Relaxed structures: MgZnSn2As4

In MgZnSn2As4, one Sn atom in 10 (site 1 of 2) was replaced by Ga, In or Pb. All runs used one cell of 40 atoms, in which the atoms and the lattice relaxed.

Ga substituting for Sn (site 1 of 2) in MgZnSn2As4 (I-4), 1 in 10, relaxed in r2SCAN (our DFT code):
{"group": "I-4", "cell": {"a": 13.297, "c": 11.826}, "sites": [["As", "8g", 0.0413, 0.8546, 0.3794], ["As", "8g", 0.0467, 0.3558, 0.6288], ["As", "8g", 0.0538, 0.3429, 0.1296], ["As", "8g", 0.0565, 0.8536, 0.8695], ["As", "8g", 0.2447, 0.2477, 0.3703], ["Ga", "2b", 0, 0, 0.5], ["Mg", "2a", 0, 0, 0], ["Mg", "8g", 0.0997, 0.7023, 0.4984], ["Sn", "2c", 0, 0.5, 0.25], ["Sn", "8g", 0.0996, 0.7004, 0.9997], ["Sn", "8g", 0.1004, 0.1964, 0.7464], ["Zn", "2d", 0, 0.5, 0.75], ["Zn", "8g", 0.0967, 0.1992, 0.2545]]}

Ga substituting for Sn (site 1 of 2) in MgZnSn2As4 (I-4), 1 in 10, relaxed in PBEsol (our DFT code):
{"group": "I-4", "cell": {"a": 13.251, "c": 11.806}, "sites": [["As", "8g", 0.0406, 0.8545, 0.3793], ["As", "8g", 0.0462, 0.3565, 0.6292], ["As", "8g", 0.0541, 0.342, 0.1301], ["As", "8g", 0.0574, 0.8541, 0.8688], ["As", "8g", 0.2441, 0.2471, 0.3698], ["Ga", "2b", 0, 0, 0.5], ["Mg", "2a", 0, 0, 0], ["Mg", "8g", 0.0998, 0.7022, 0.4981], ["Sn", "2c", 0, 0.5, 0.25], ["Sn", "8g", 0.0997, 0.7005, 0.9996], ["Sn", "8g", 0.1004, 0.1965, 0.7464], ["Zn", "2d", 0, 0.5, 0.75], ["Zn", "8g", 0.0966, 0.1994, 0.2546]]}

Ga substituting for Sn (site 1 of 2) in MgZnSn2As4 (I-4), 1 in 10, relaxed in HSE06 (VASP):
{"group": "I-4", "cell": {"a": 13.309, "c": 11.794}, "sites": [["As", "8g", 0.0422, 0.8547, 0.3793], ["As", "8g", 0.0474, 0.355, 0.6285], ["As", "8g", 0.053, 0.3438, 0.1291], ["As", "8g", 0.0557, 0.853, 0.8699], ["As", "8g", 0.2456, 0.2481, 0.3708], ["Ga", "2b", 0, 0, 0.5], ["Mg", "2a", 0, 0, 0], ["Mg", "8g", 0.0996, 0.7022, 0.4983], ["Sn", "2c", 0, 0.5, 0.25], ["Sn", "8g", 0.0997, 0.7005, 0.9996], ["Sn", "8g", 0.1003, 0.1965, 0.7466], ["Zn", "2d", 0, 0.5, 0.75], ["Zn", "8g", 0.0971, 0.1993, 0.2543]]}

In substituting for Sn (site 1 of 2) in MgZnSn2As4 (I-4), 1 in 10, relaxed in r2SCAN (our DFT code):
{"group": "I-4", "cell": {"a": 13.322, "c": 11.915}, "sites": [["As", "8g", 0.0438, 0.847, 0.3696], ["As", "8g", 0.0471, 0.3553, 0.63], ["As", "8g", 0.0529, 0.3447, 0.1271], ["As", "8g", 0.0562, 0.8528, 0.8709], ["As", "8g", 0.2425, 0.2456, 0.3718], ["In", "2b", 0, 0, 0.5], ["Mg", "2a", 0, 0, 0], ["Mg", "8g", 0.0985, 0.7017, 0.4987], ["Sn", "2c", 0, 0.5, 0.25], ["Sn", "8g", 0.1009, 0.6997, 0.9994], ["Sn", "8g", 0.1018, 0.1987, 0.7506], ["Zn", "2d", 0, 0.5, 0.75], ["Zn", "8g", 0.098, 0.201, 0.2495]]}

In substituting for Sn (site 1 of 2) in MgZnSn2As4 (I-4), 1 in 10, relaxed in PBEsol (our DFT code):
{"group": "I-4", "cell": {"a": 13.273, "c": 11.897}, "sites": [["As", "8g", 0.0428, 0.8471, 0.3693], ["As", "8g", 0.0466, 0.356, 0.6305], ["As", "8g", 0.0534, 0.3441, 0.1274], ["As", "8g", 0.057, 0.8533, 0.8704], ["As", "8g", 0.2418, 0.245, 0.3714], ["In", "2b", 0, 0, 0.5], ["Mg", "2a", 0, 0, 0], ["Mg", "8g", 0.0983, 0.7019, 0.4987], ["Sn", "2c", 0, 0.5, 0.25], ["Sn", "8g", 0.101, 0.6997, 0.9994], ["Sn", "8g", 0.1018, 0.1987, 0.7507], ["Zn", "2d", 0, 0.5, 0.75], ["Zn", "8g", 0.098, 0.2013, 0.2492]]}

In substituting for Sn (site 1 of 2) in MgZnSn2As4 (I-4), 1 in 10, relaxed in HSE06 (VASP):
{"group": "I-4", "cell": {"a": 13.347, "c": 11.864}, "sites": [["As", "8g", 0.0448, 0.8473, 0.3702], ["As", "8g", 0.0478, 0.3545, 0.6296], ["As", "8g", 0.0518, 0.3453, 0.127], ["As", "8g", 0.0552, 0.8523, 0.8712], ["As", "8g", 0.2436, 0.246, 0.3723], ["In", "2b", 0, 0, 0.5], ["Mg", "2a", 0, 0, 0], ["Mg", "8g", 0.0985, 0.7012, 0.4984], ["Sn", "2c", 0, 0.5, 0.25], ["Sn", "8g", 0.1011, 0.6999, 0.9994], ["Sn", "8g", 0.1018, 0.1987, 0.7505], ["Zn", "2d", 0, 0.5, 0.75], ["Zn", "8g", 0.0981, 0.2008, 0.2498]]}

Pb substituting for Sn (site 1 of 2) in MgZnSn2As4 (I-4), 1 in 10, relaxed in r2SCAN (our DFT code):
{"group": "I-4", "cell": {"a": 13.348, "c": 11.942}, "sites": [["As", "8g", 0.0452, 0.8431, 0.3661], ["As", "8g", 0.0471, 0.3557, 0.6295], ["As", "8g", 0.0524, 0.3447, 0.1277], ["As", "8g", 0.0558, 0.8524, 0.872], ["As", "8g", 0.2426, 0.2458, 0.372], ["Mg", "2a", 0, 0, 0], ["Mg", "8g", 0.0994, 0.6998, 0.5], ["Pb", "2b", 0, 0, 0.5], ["Sn", "2c", 0, 0.5, 0.25], ["Sn", "8g", 0.1008, 0.6995, 0.9999], ["Sn", "8g", 0.1009, 0.201, 0.752], ["Zn", "2d", 0, 0.5, 0.75], ["Zn", "8g", 0.1004, 0.2004, 0.2477]]}

Pb substituting for Sn (site 1 of 2) in MgZnSn2As4 (I-4), 1 in 10, relaxed in PBEsol (our DFT code):
{"group": "I-4", "cell": {"a": 13.3, "c": 11.924}, "sites": [["As", "8g", 0.0444, 0.8428, 0.3656], ["As", "8g", 0.0467, 0.3564, 0.63], ["As", "8g", 0.0529, 0.344, 0.1282], ["As", "8g", 0.0565, 0.8528, 0.8716], ["As", "8g", 0.2419, 0.2454, 0.3715], ["Mg", "2a", 0, 0, 0], ["Mg", "8g", 0.0993, 0.6999, 0.5], ["Pb", "2b", 0, 0, 0.5], ["Sn", "2c", 0, 0.5, 0.25], ["Sn", "8g", 0.1007, 0.6995, 0.9999], ["Sn", "8g", 0.1009, 0.201, 0.7521], ["Zn", "2d", 0, 0.5, 0.75], ["Zn", "8g", 0.1005, 0.2004, 0.2476]]}

Pb substituting for Sn (site 1 of 2) in MgZnSn2As4 (I-4), 1 in 10, relaxed in HSE06 (VASP):
{"group": "I-4", "cell": {"a": 13.345, "c": 11.926}, "sites": [["As", "8g", 0.046, 0.844, 0.3668], ["As", "8g", 0.0477, 0.3549, 0.6291], ["As", "8g", 0.0518, 0.3455, 0.1275], ["As", "8g", 0.0549, 0.8518, 0.8724], ["As", "8g", 0.2435, 0.2464, 0.3723], ["Mg", "2a", 0, 0, 0], ["Mg", "8g", 0.0994, 0.6998, 0.4998], ["Pb", "2b", 0, 0, 0.5], ["Sn", "2c", 0, 0.5, 0.25], ["Sn", "8g", 0.1007, 0.6995, 0], ["Sn", "8g", 0.1009, 0.201, 0.7519], ["Zn", "2d", 0, 0.5, 0.75], ["Zn", "8g", 0.1004, 0.2003, 0.2478]]}
